Relaxed structures: Sr3MoO6

Biaxial strain was applied to Sr3MoO6 in the (100) plane. Positive strain is tensile. Indices refer to the conventional cell of the ordered crystal (P21/c). The atoms and the rest of the lattice relaxed, so that the only stress is the imposed one.

Sr3MoO6 (P21/c), -2% biaxial strain in the (100) plane, relaxed in r2SCAN (VASP):
{"group": "P2_1/c", "cell": {"a": 5.874, "b": 5.957, "c": 9.97, "beta": 123.38}, "sites": [["Mo", "2d", 0.5, 0, 0.5], ["O", "4e", 0.1816, 0.5377, 0.7853], ["O", "4e", 0.2952, 0.1831, 0.5553], ["O", "4e", 0.3907, 0.7355, 0.5638], ["Sr", "2a", 0, 0, 0], ["Sr", "4e", 0.269, 0.55, 0.2528]]}

Sr3MoO6 (P21/c), -2% biaxial strain in the (100) plane, relaxed in PBEsol (VASP):
{"group": "P2_1/c", "cell": {"a": 5.837, "b": 5.93, "c": 9.907, "beta": 123.31}, "sites": [["Mo", "2d", 0.5, 0, 0.5], ["O", "4e", 0.1788, 0.5388, 0.7851], ["O", "4e", 0.2962, 0.1841, 0.5568], ["O", "4e", 0.3917, 0.735, 0.5655], ["Sr", "2a", 0, 0, 0], ["Sr", "4e", 0.2703, 0.5511, 0.2528]]}

Sr3MoO6 (P21/c), -1% biaxial strain in the (100) plane, relaxed in r2SCAN (VASP):
{"group": "P2_1/c", "cell": {"a": 5.845, "b": 6.018, "c": 10.071, "beta": 124.14}, "sites": [["Mo", "2d", 0.5, 0, 0.5], ["O", "4e", 0.1808, 0.5421, 0.7839], ["O", "4e", 0.2853, 0.1776, 0.5502], ["O", "4e", 0.3949, 0.7359, 0.5639], ["Sr", "2a", 0, 0, 0], ["Sr", "4e", 0.2646, 0.552, 0.2492]]}

Sr3MoO6 (P21/c), -1% biaxial strain in the (100) plane, relaxed in PBEsol (VASP):
{"group": "P2_1/c", "cell": {"a": 5.807, "b": 5.99, "c": 10.008, "beta": 124.1}, "sites": [["Mo", "2d", 0.5, 0, 0.5], ["O", "4e", 0.178, 0.5434, 0.7836], ["O", "4e", 0.286, 0.1785, 0.5515], ["O", "4e", 0.3961, 0.7355, 0.5658], ["Sr", "2a", 0, 0, 0], ["Sr", "4e", 0.2657, 0.553, 0.2491]]}

Sr3MoO6 (P21/c), +1% biaxial strain in the (100) plane, relaxed in r2SCAN (VASP):
{"group": "P2_1/c", "cell": {"a": 5.804, "b": 6.139, "c": 10.098, "beta": 124.01}, "sites": [["Mo", "2d", 0.5, 0, 0.5], ["O", "4e", 0.1868, 0.6694, 0.9593], ["O", "4e", 0.2715, 0.2386, 0.9352], ["O", "4e", 0.384, 0.5493, 0.7822], ["Sr", "2a", 0, 0, 0], ["Sr", "4e", 0.2286, 0.5539, 0.2425]]}

Sr3MoO6 (P21/c), +1% biaxial strain in the (100) plane, relaxed in PBEsol (VASP):
{"group": "P2_1/c", "cell": {"a": 5.762, "b": 6.111, "c": 10.034, "beta": 123.97}, "sites": [["Mo", "2d", 0.5, 0, 0.5], ["O", "4e", 0.185, 0.6697, 0.959], ["O", "4e", 0.2692, 0.2381, 0.9332], ["O", "4e", 0.3853, 0.5512, 0.7817], ["Sr", "2a", 0, 0, 0], ["Sr", "4e", 0.2271, 0.5545, 0.2416]]}

Sr3MoO6 (P21/c), +2% biaxial strain in the (100) plane, relaxed in r2SCAN (VASP):
{"group": "P2_1/c", "cell": {"a": 5.791, "b": 6.2, "c": 10.032, "beta": 123.16}, "sites": [["Mo", "2d", 0.5, 0, 0.5], ["O", "4e", 0.1882, 0.667, 0.9627], ["O", "4e", 0.2724, 0.2407, 0.9348], ["O", "4e", 0.3835, 0.5516, 0.7818], ["Sr", "2a", 0, 0, 0], ["Sr", "4e", 0.2262, 0.5545, 0.2399]]}

Sr3MoO6 (P21/c), +2% biaxial strain in the (100) plane, relaxed in PBEsol (VASP):
{"group": "P2_1/c", "cell": {"a": 5.747, "b": 6.172, "c": 9.971, "beta": 123.11}, "sites": [["Mo", "2d", 0.5, 0, 0.5], ["O", "4e", 0.1864, 0.6672, 0.9628], ["O", "4e", 0.2701, 0.2403, 0.9327], ["O", "4e", 0.3846, 0.5537, 0.7813], ["Sr", "2a", 0, 0, 0], ["Sr", "4e", 0.2246, 0.5548, 0.2387]]}

Sr3MoO6 (P21/c), +2% biaxial strain in the (100) plane, other dimensions held, relaxed in r2SCAN (VASP):
{"group": "P2_1/c", "cell": {"a": 5.86, "b": 6.2, "c": 10.21, "beta": 124.03}, "sites": [["Mo", "2d", 0.5, 0, 0.5], ["O", "4e", 0.1898, 0.669, 0.9608], ["O", "4e", 0.2713, 0.2409, 0.9354], ["O", "4e", 0.383, 0.5497, 0.7833], ["Sr", "2a", 0, 0, 0], ["Sr", "4e", 0.2281, 0.5526, 0.241]]}

Sr3MoO6 (P21/c), +2% biaxial strain in the (100) plane, other dimensions held, relaxed in PBEsol (VASP):
{"group": "P2_1/c", "cell": {"a": 5.819, "b": 6.172, "c": 10.146, "beta": 124.0}, "sites": [["Mo", "2d", 0.5, 0, 0.5], ["O", "4e", 0.1887, 0.6695, 0.9612], ["O", "4e", 0.2676, 0.2412, 0.9323], ["O", "4e", 0.3847, 0.553, 0.7831], ["Sr", "2a", 0, 0, 0], ["Sr", "4e", 0.226, 0.5526, 0.2394]]}
